Cubic MgInGa4S8 from first principles

This crystal was built from MgGa5O8 (F-43m) by replacing 20% of the Ga by In in an ordered pattern, then replacing O by S.

Our DFT code relaxed the cell in r2SCAN, with our DFT code's soft PAW datasets, plane waves to 500 eV, Gaussian smearing of 0.1 eV. A copy was also relaxed with the hybrid HSE06 (our DFT code), PBEsol (our DFT code) and the machine-learned potential MACE-MPA-0.

Computing times, on virtual CPUs of a shared AMD EPYC server
Method | k-points | One run
r2SCAN (our DFT code) | 7×7×7 | 73 s on 1 CPU
PBEsol (our DFT code) | 7×7×7 | 38 s on 1 CPU
r2SCAN (our DFT code, second run) | 7×7×7 | 54 s on 1 CPU
MS-PBEl (VASP) | 7×7×7 | not given
HSE12s (our DFT code) | 7×7×7 | 48 s on 16 CPUs
HSE06 (our DFT code) | 7×7×7 | 49 s on 16 CPUs
MACE-MPA-0 | n/a | under 1 s on 1 CPU
One run is the wall time to compute the 14-atom cell from scratch, at fixed geometry with those k-points, plus any analysis of its bands, orbitals and charges, which differs between methods.

The formation energy's elemental references include the S8 molecule. HSE06 tends to make a metal's bands too wide and its moments too large, so a GGA is often nearer to measurement. The density of states is a broadened average over interpolated bands, and can be 20% or more from the value at the Fermi level itself.

data_MgInGa4S8
_symmetry_space_group_name_H-M 'F-43m'
_symmetry_Int_Tables_number 216
_cell_length_a 10.394
_cell_length_b 10.394
_cell_length_c 10.394
_cell_angle_alpha 90
_cell_angle_beta 90
_cell_angle_gamma 90
loop_
_atom_site_label
_atom_site_fract_x
_atom_site_fract_y
_atom_site_fract_z
S1 0.1127 0.1127 0.3873
S2 0.1349 0.1349 0.8651
Mg1 0 0 0
In1 0.25 0.25 0.25
Ga1 0.1286 0.1286 0.6286

Property | r2SCAN | HSE06 | PBEsol | MACE-MPA-0
Formation energy (eV/atom) | −0.804 | −0.731 | −0.695 | −0.658
Volume per atom (Å³) | 20.05 | 19.98 | 19.80 | 20.60
Bulk modulus (GPa) | n/a | 77 | 75 | 74
Density of states within 0.4 eV of E_F (states/eV per atom) | 0.18 | 0.16 | 0.18 | n/a
Shear modulus (GPa) | n/a | 17 | 16 | 24
Highest phonon at Γ (cm⁻¹) | 380 | 381 | 373 | 346

It has no band gap in r2SCAN, and the states at the Fermi level are mainly Ga s and S p. It has none in HSE12s or HSE06 either.

At 0 K, r2SCAN finds no imaginary vibration at the zone centre.